ZrGe3Si2N8 (R-3m)

This crystal was derived from SnGe3Si2N8 (R-3m; itself made from Ge3N4 by substitution) by replacing Sn by Zr.

Method
The geometry is from r2SCAN (our DFT code, 500 eV cutoff) under symmetry constraints. Single-point runs followed with the hybrid HSE06 (our DFT code).

Computing times, on virtual CPUs of a shared AMD EPYC server
Method | k-points | One run
r2SCAN (our DFT code) | 5×5×5 | 31 s on 1 CPU
GLLB-SC (GPAW) | 5×5×5 | not given
MS0 (VASP) | 5×5×5 | not given
HSE06 (our DFT code) | 3×3×3 | 37 s on 1 CPU
RPA@r2SCAN (VASP) | n/a | not given
One run is the wall time to compute the 14-atom cell from scratch, at fixed geometry with those k-points, plus any analysis of its bands, orbitals and charges, which differs between methods. The RPA's time for a cell covers about twenty starts of its program, on the primitive cell and several k-meshes, which count as one run.

For the thermal conductivity, force constants were fitted to randomly displaced supercells, with k-meshes of their own, for the phonons' Boltzmann equation with three-phonon, four-phonon and isotope scattering. The crystal is perfect, ordered and at its 0 K volume, and conduction and scattering by electrons are left out. With r2SCAN or PBEsol, half of about 90 measured crystals came within a fifth and nine in ten within a factor of 2, not counting the softest and most anharmonic, for which no value is given. Heat that tunnels between modes is added, by Wigner's formula. Where vibrations are sensitive to thermal motion, as here, PBEsol has typically come out a sixth too low. A random alloy can conduct several times less than an ordered one, and tens of times less if its masses differ widely. A learned potential lacks long-range dipole forces, and is typically 10 to 25% from DFT.

Structure
The crystal is trigonal, R-3m (No. 166, hexagonal axes), with a = 5.847 Å, c = 14.265 Å. Its sites are N 6c (0, 0, 0.2442), 18h (0.1692, 0.3385, 0.0881); Si 6c (0, 0, 0.3805); Ge 9d (0, 1/2, 1/2); Zr 3a (0, 0, 0).

Stability
At 0 K, r2SCAN finds no imaginary vibration at the zone centre. The RPA's numerical error is about 5 meV per atom in a crystal with a clear gap and 15 in one without, or at times three times that, so it doesn't resolve smaller differences. In RPA@r2SCAN (VASP), at the r2SCAN geometry, this crystal's formation energy from the elements is −0.417 eV/atom.

Properties
Property | Method and value
Band gap (eV) | r2SCAN gives 1.72, HSE06 gives 2.53
Formation energy (eV/atom) | r2SCAN gives −0.477
Volume per atom (Å³) | r2SCAN gives 10.06
Mean lattice thermal conductivity at 300 K (W/(m K)) | r2SCAN gives 8.7

In r2SCAN the gap is nearly direct; the valence edge is mainly N p; the conduction edge is mainly Ge s and Si p. The machine-learned potential PET-OMat-S disagrees on the mean lattice thermal conductivity at 300 K, giving 4.8 W/(m K). Local-orbital PBEsol in the program SIESTA disagrees on the band gap, giving 1.06 eV.